Crystal record: SrCaCr2O5 (Pmmm)

SrCaCr2O5 was derived from SrCaCo2O5 (Pmmm; itself made from Sr2Co2O5 by substitution) by replacing Co by Cr.

How was it computed?
We optimised the atoms and lattice with plane-wave PBEsol in Quantum ESPRESSO, keeping the symmetry. We then ran the hybrid HSEsol (VASP) on the result. For comparison we relaxed it with the machine-learned potential PET-OMat-S.

Computing times, on virtual CPUs of a shared server
Method | k-points | One run
PBEsol (Quantum ESPRESSO) | 8×6×6 | 2 min on 8 CPUs
r2SCAN+rVV10 (VASP) | 8×6×6 | not given
HSEsol (VASP) | 5×3×3 | not given
PET-OMat-S | n/a | under 1 s on 1 CPU
One run is the wall time to compute the 9-atom cell from scratch, at fixed geometry with those k-points, plus any analysis of its bands, orbitals and charges, which differs between methods.

A machine-learned potential finds that this structure, once disturbed, distorts and gains at least 36 meV per atom. The density of states is a broadened average over interpolated bands, and can be 20% or more from the value at the Fermi level itself. Bulk SrCaCr2O5 was computed with parallel spins. At its relaxed geometry under PBEsol, one antiparallel start ends about 70 meV per magnetic atom lower, so the moment, gap and stability given are not the ground state's.

Where are the atoms?
data_SrCaCr2O5
_symmetry_space_group_name_H-M 'Pmmm'
_symmetry_Int_Tables_number 47
_cell_length_a 3.691
_cell_length_b 5.364
_cell_length_c 5.365
_cell_angle_alpha 90
_cell_angle_beta 90
_cell_angle_gamma 90
loop_
_atom_site_label
_atom_site_fract_x
_atom_site_fract_y
_atom_site_fract_z
O1 0.5 0.2583 0.2515
O2 0 0 0
Ca1 0 0.5 0
Cr1 0.5 0 0
Cr2 0.5 0.5 0.5
Sr1 0 0 0.5

What is known of its stability?
At 0 K, PET-OMat-S finds it unstable, with imaginary vibration at the zone centre (down to 122i cm⁻¹).

What does the calculation predict?
Property | Method and value
Formation energy (eV/atom) | PBEsol gives −2.356
Spin moment per atom (μB) | PBEsol gives 0.53, HSEsol gives 0.66
Volume per atom (Å³) | PBEsol gives 11.80, PET-OMat-S gives 12.89
Density of states at E_F (states/eV per atom) | PBEsol gives 0.65

It has no band gap in PBEsol, and the states at the Fermi level are mainly Cr d.